TaSn3TeS5Se2 (Pm)

This crystal was derived from WSn3S6Se2 (Pm; itself made from SnS2 by substitution) by replacing W by Ta, then replacing 16.7% of the S by Te in an ordered pattern.

How was it computed?
We optimised the atoms and lattice with plane-wave r2SCAN+rVV10 in VASP, keeping the symmetry. For comparison we relaxed it with rev-vdW-DF2 (VASP).

Computing times, on virtual CPUs of a shared Intel Xeon server
Method | k-points | One run
r2SCAN+rVV10 (VASP) | 5×9×3 | 3.6 min on 8 CPUs
rev-vdW-DF2 (VASP) | 5×9×3 | 1.9 min on 6 CPUs
One run is the wall time to compute the 12-atom cell from scratch, at fixed geometry with those k-points, plus any analysis of its bands, orbitals and charges, which differs between methods.

The formation energy's elemental references include the S8 molecule. Optical values are for the mean permittivity over polarisations, from direct transitions, broadened by 0.1 eV or more, and lack excitons, local fields and phonons. They have a k-mesh of their own (8×12×4), which can leave them a few per cent off. Free electrons have Gaussian fillings of 0.2 eV here, and an assumed damping of 0.1 eV. In tests on known metals, the reflectance of orange or red light was typically 5 points off, but up to 30 in coloured ones such as copper and gold. In tests on known crystals, the index and extinction at 193 nm were typically 0.1 off, and at times 0.6.

Where are the atoms?
The crystal is monoclinic, Pm (No. 6), with a = 6.534 Å, b = 3.712 Å, c = 12.343 Å, β = 90.4°. Its sites are Te 1a (0.681, 0, 0.7612); S 1b (0.843, 1/2, 0.2423), 1a (0.011, 0, 0.0098), 1b (0.121, 1/2, 0.7320), 1b (0.506, 1/2, 0.0098), 1b (0.507, 1/2, 0.5104); Se 1a (0.990, 0, 0.4882), 1a (0.347, 0, 0.2574); Sn 1a (0.678, 0, 0.1258), 1a (0.318, 0, 0.6314), 1b (0.174, 1/2, 0.1283); Ta 1b (0.822, 1/2, 0.6034).

What does the calculation predict?
Formation energy (eV/atom): r2SCAN+rVV10 gives −0.580, rev-vdW-DF2 gives −0.508
Volume per atom (Å³): r2SCAN+rVV10 gives 24.95, rev-vdW-DF2 gives 24.87
Reflectance at 589 nm (%): r2SCAN+rVV10 gives 25.1, rev-vdW-DF2 gives 31.6
Refractive index at 589 nm: r2SCAN+rVV10 gives 2.83, rev-vdW-DF2 gives 3.11
Extinction coefficient at 193 nm: r2SCAN+rVV10 gives 2.19, rev-vdW-DF2 gives 2.46

It has no band gap in r2SCAN+rVV10.

What is known of its stability?
Its r2SCAN+rVV10 energy of mixing from TaSn3S6Se2 and TaSn3Te6Se2 in the Pm structure is +23 meV/atom.